Relaxed structures: ZrNbCN

In ZrNbCN, one N atom in 8 (next to 4 Nb and 2 Zr) was replaced by O or Se. All runs used one cell of 32 atoms, in which the atoms and the lattice relaxed.

ZrNbCN (Pmm2), relaxed in r2SCAN:
{"group": "Pmm2", "cell": {"a": 3.211, "b": 4.543, "c": 6.43}, "sites": [["C", "1b", 0, 0.5, 0.0057], ["C", "1b", 0, 0.5, 0.4951], ["N", "1c", 0.5, 0, 0.2515], ["N", "1c", 0.5, 0, 0.7477], ["Nb", "1a", 0, 0, 0.4926], ["Nb", "1d", 0.5, 0.5, 0.253], ["Zr", "1a", 0, 0, 0.0067], ["Zr", "1d", 0.5, 0.5, 0.7476]]}

ZrNbCN (Pmm2), relaxed in PBEsol:
{"group": "Pmm2", "cell": {"a": 3.185, "b": 4.511, "c": 6.38}, "sites": [["C", "1a", 0, 0, 0.0064], ["C", "1a", 0, 0, 0.4943], ["N", "1d", 0.5, 0.5, 0.2531], ["N", "1d", 0.5, 0.5, 0.7465], ["Nb", "1b", 0, 0.5, 0.495], ["Nb", "1c", 0.5, 0, 0.2519], ["Zr", "1b", 0, 0.5, 0.0051], ["Zr", "1c", 0.5, 0, 0.7478]]}

ZrNbCN (Pmm2), relaxed in r2SCAN+rVV10:
{"group": "Pmm2", "cell": {"a": 3.205, "b": 4.535, "c": 6.419}, "sites": [["C", "1b", 0, 0.5, 0.0057], ["C", "1b", 0, 0.5, 0.4951], ["N", "1c", 0.5, 0, 0.2517], ["N", "1c", 0.5, 0, 0.7476], ["Nb", "1a", 0, 0, 0.493], ["Nb", "1d", 0.5, 0.5, 0.2529], ["Zr", "1a", 0, 0, 0.0064], ["Zr", "1d", 0.5, 0.5, 0.7476]]}

ZrNbCN (Pmm2), relaxed in HSE06:
{"group": "Pmm2", "cell": {"a": 3.194, "b": 4.513, "c": 6.396}, "sites": [["C", "1a", 0, 0, 0.0055], ["C", "1a", 0, 0, 0.4956], ["N", "1d", 0.5, 0.5, 0.2507], ["N", "1d", 0.5, 0.5, 0.748], ["Nb", "1b", 0, 0.5, 0.491], ["Nb", "1c", 0.5, 0, 0.2537], ["Zr", "1b", 0, 0.5, 0.0079], ["Zr", "1c", 0.5, 0, 0.7476]]}

ZrNbCN (Pmm2), relaxed in HISS:
{"group": "Pmm2", "cell": {"a": 3.189, "b": 4.501, "c": 6.384}, "sites": [["C", "1a", 0, 0, 0.0055], ["C", "1a", 0, 0, 0.4959], ["N", "1d", 0.5, 0.5, 0.2495], ["N", "1d", 0.5, 0.5, 0.7487], ["Nb", "1b", 0, 0.5, 0.4899], ["Nb", "1c", 0.5, 0, 0.2545], ["Zr", "1b", 0, 0.5, 0.0084], ["Zr", "1c", 0.5, 0, 0.7475]]}

O substituting for N (next to 4 Nb and 2 Zr) in ZrNbCN (Pmm2), 1 in 8, relaxed in r2SCAN:
{"group": "Fmm2", "cell": {"a": 9.115, "b": 12.845, "c": 12.898}, "sites": [["C", "16e", 0.2474, 0.1239, 0.1289], ["C", "16e", 0.2489, 0.123, 0.3714], ["N", "4a", 0, 0, 0.0029], ["N", "4a", 0, 0, 0.5007], ["N", "4a", 0, 0, 0.7471], ["N", "8c", 0, 0.2482, 0.4969], ["N", "8c", 0, 0.2493, 0.2526], ["Nb", "8b", 0.25, 0.25, 0.2476], ["Nb", "8c", 0, 0.1347, 0.6269], ["Nb", "8c", 0, 0.1398, 0.122], ["Nb", "8d", 0.2281, 0, 0.7501], ["O", "4a", 0, 0, 0.2504], ["Zr", "8b", 0.25, 0.25, 0.4999], ["Zr", "8c", 0, 0.1267, 0.8742], ["Zr", "8c", 0, 0.1272, 0.3754], ["Zr", "8d", 0.248, 0, 0.0034]]}

O substituting for N (next to 4 Nb and 2 Zr) in ZrNbCN (Pmm2), 1 in 8, relaxed in PBEsol:
{"group": "Fmm2", "cell": {"a": 9.047, "b": 12.75, "c": 12.781}, "sites": [["C", "16e", 0.2477, 0.1241, 0.129], ["C", "16e", 0.2488, 0.1231, 0.3711], ["N", "4a", 0, 0, 0.0044], ["N", "4a", 0, 0, 0.502], ["N", "4a", 0, 0, 0.7469], ["N", "8c", 0, 0.2484, 0.4983], ["N", "8c", 0, 0.2495, 0.2511], ["Nb", "8b", 0.25, 0.25, 0.2483], ["Nb", "8c", 0, 0.1331, 0.6264], ["Nb", "8c", 0, 0.1375, 0.1213], ["Nb", "8d", 0.2296, 0, 0.7501], ["O", "4a", 0, 0, 0.2486], ["Zr", "8b", 0.25, 0.25, 0.0001], ["Zr", "8c", 0, 0.1265, 0.8747], ["Zr", "8c", 0, 0.1278, 0.3758], ["Zr", "8d", 0.2485, 0, 0.0029]]}

O substituting for N (next to 4 Nb and 2 Zr) in ZrNbCN (Pmm2), 1 in 8, relaxed in r2SCAN+rVV10:
{"group": "Fmm2", "cell": {"a": 9.097, "b": 12.821, "c": 12.871}, "sites": [["C", "16e", 0.2475, 0.1239, 0.1289], ["C", "16e", 0.2488, 0.123, 0.3714], ["N", "4a", 0, 0, 0.0031], ["N", "4a", 0, 0, 0.5009], ["N", "4a", 0, 0, 0.747], ["N", "8c", 0, 0.2482, 0.497], ["N", "8c", 0, 0.2494, 0.2525], ["Nb", "8b", 0.25, 0.25, 0.2477], ["Nb", "8c", 0, 0.1345, 0.6269], ["Nb", "8c", 0, 0.1393, 0.122], ["Nb", "8d", 0.2286, 0, 0.7501], ["O", "4a", 0, 0, 0.2499], ["Zr", "8b", 0.25, 0.25, 0.4999], ["Zr", "8c", 0, 0.1266, 0.8743], ["Zr", "8c", 0, 0.1273, 0.3753], ["Zr", "8d", 0.2481, 0, 0.0034]]}

O substituting for N (next to 4 Nb and 2 Zr) in ZrNbCN (Pmm2), 1 in 8, relaxed in HSE06:
{"group": "Fmm2", "cell": {"a": 9.064, "b": 12.774, "c": 12.819}, "sites": [["C", "16e", 0.2473, 0.124, 0.1288], ["C", "16e", 0.2489, 0.1229, 0.3713], ["N", "4a", 0, 0, 0.0026], ["N", "4a", 0, 0, 0.5006], ["N", "4a", 0, 0, 0.7472], ["N", "8c", 0, 0.2483, 0.4971], ["N", "8c", 0, 0.2495, 0.2528], ["Nb", "8b", 0.25, 0.25, 0.2477], ["Nb", "8c", 0, 0.1346, 0.6271], ["Nb", "8c", 0, 0.1401, 0.1226], ["Nb", "8d", 0.2279, 0, 0.7499], ["O", "4a", 0, 0, 0.2505], ["Zr", "8b", 0.25, 0.25, 0.4998], ["Zr", "8c", 0, 0.1268, 0.8738], ["Zr", "8c", 0, 0.1272, 0.3753], ["Zr", "8d", 0.2477, 0, 0.0033]]}

Se substituting for N (next to 4 Nb and 2 Zr) in ZrNbCN (Pmm2), 1 in 8, relaxed in r2SCAN:
{"group": "Fmm2", "cell": {"a": 9.218, "b": 13.046, "c": 13.057}, "sites": [["C", "16e", 0.2485, 0.125, 0.1288], ["C", "16e", 0.2498, 0.1237, 0.8727], ["N", "4a", 0, 0, 0.5033], ["N", "4a", 0, 0, 0.7472], ["N", "4a", 0, 0, 0.9964], ["N", "8c", 0, 0.2475, 0.496], ["N", "8c", 0, 0.249, 0.7533], ["Nb", "8b", 0.25, 0.25, 0.2479], ["Nb", "8c", 0, 0.1318, 0.6262], ["Nb", "8c", 0, 0.1532, 0.1207], ["Nb", "8d", 0.2206, 0, 0.7509], ["Se", "4a", 0, 0, 0.2371], ["Zr", "8b", 0.25, 0.25, 0.4997], ["Zr", "8c", 0, 0.1267, 0.8713], ["Zr", "8c", 0, 0.1309, 0.3853], ["Zr", "8d", 0.2431, 0, 0.0038]]}

Se substituting for N (next to 4 Nb and 2 Zr) in ZrNbCN (Pmm2), 1 in 8, relaxed in PBEsol:
{"group": "Fmm2", "cell": {"a": 9.146, "b": 12.943, "c": 12.936}, "sites": [["C", "16e", 0.2484, 0.1251, 0.121], ["C", "16e", 0.25, 0.1237, 0.8777], ["N", "4a", 0, 0, 0.2508], ["N", "4a", 0, 0, 0.5029], ["N", "4a", 0, 0, 0.7454], ["N", "8c", 0, 0.2471, 0.7531], ["N", "8c", 0, 0.2491, 0.4983], ["Nb", "8b", 0.25, 0.25, 0.0015], ["Nb", "8c", 0, 0.1306, 0.6242], ["Nb", "8c", 0, 0.1508, 0.1308], ["Nb", "8d", 0.2215, 0, 0.4987], ["Se", "4a", 0, 0, 0.0129], ["Zr", "8b", 0.25, 0.25, 0.2504], ["Zr", "8c", 0, 0.1268, 0.3777], ["Zr", "8c", 0, 0.1313, 0.8655], ["Zr", "8d", 0.2444, 0, 0.2463]]}

Se substituting for N (next to 4 Nb and 2 Zr) in ZrNbCN (Pmm2), 1 in 8, relaxed in r2SCAN+rVV10:
{"group": "Fmm2", "cell": {"a": 9.2, "b": 13.019, "c": 13.03}, "sites": [["C", "16e", 0.2485, 0.125, 0.1288], ["C", "16e", 0.2499, 0.1237, 0.8726], ["N", "4a", 0, 0, 0.5035], ["N", "4a", 0, 0, 0.7472], ["N", "4a", 0, 0, 0.9969], ["N", "8c", 0, 0.2476, 0.496], ["N", "8c", 0, 0.249, 0.7532], ["Nb", "8b", 0.25, 0.25, 0.248], ["Nb", "8c", 0, 0.1317, 0.6262], ["Nb", "8c", 0, 0.1527, 0.1205], ["Nb", "8d", 0.2208, 0, 0.751], ["Se", "4a", 0, 0, 0.2371], ["Zr", "8b", 0.25, 0.25, 0.4996], ["Zr", "8c", 0, 0.1266, 0.8715], ["Zr", "8c", 0, 0.131, 0.385], ["Zr", "8d", 0.2434, 0, 0.0039]]}

Se substituting for N (next to 4 Nb and 2 Zr) in ZrNbCN (Pmm2), 1 in 8, relaxed in HSE06:
{"group": "Fmm2", "cell": {"a": 9.168, "b": 12.97, "c": 12.975}, "sites": [["C", "16e", 0.2484, 0.125, 0.1289], ["C", "16e", 0.25, 0.1236, 0.8725], ["N", "4a", 0, 0, 0.5031], ["N", "4a", 0, 0, 0.7474], ["N", "4a", 0, 0, 0.9967], ["N", "8c", 0, 0.2475, 0.4962], ["N", "8c", 0, 0.2489, 0.7534], ["Nb", "8b", 0.25, 0.25, 0.2481], ["Nb", "8c", 0, 0.1316, 0.6265], ["Nb", "8c", 0, 0.1534, 0.1209], ["Nb", "8d", 0.2201, 0, 0.7504], ["Se", "4a", 0, 0, 0.2369], ["Zr", "8b", 0.25, 0.25, 0.4999], ["Zr", "8c", 0, 0.1267, 0.8709], ["Zr", "8c", 0, 0.1309, 0.3854], ["Zr", "8d", 0.2429, 0, 0.0036]]}

Se substituting for N (next to 4 Nb and 2 Zr) in ZrNbCN (Pmm2), 1 in 8, relaxed in HISS:
{"group": "Fmm2", "cell": {"a": 9.15, "b": 12.942, "c": 12.959}, "sites": [["C", "16e", 0.2485, 0.1251, 0.1288], ["C", "16e", 0.25, 0.1236, 0.8726], ["N", "4a", 0, 0, 0.5024], ["N", "4a", 0, 0, 0.7477], ["N", "4a", 0, 0, 0.9959], ["N", "8c", 0, 0.2478, 0.4957], ["N", "8c", 0, 0.2488, 0.7542], ["Nb", "8b", 0.25, 0.25, 0.2478], ["Nb", "8c", 0, 0.1319, 0.6268], ["Nb", "8c", 0, 0.1543, 0.1215], ["Nb", "8d", 0.22, 0, 0.7501], ["Se", "4a", 0, 0, 0.2367], ["Zr", "8b", 0.25, 0.25, 0.4999], ["Zr", "8c", 0, 0.1265, 0.8707], ["Zr", "8c", 0, 0.1307, 0.3854], ["Zr", "8d", 0.2427, 0, 0.0037]]}
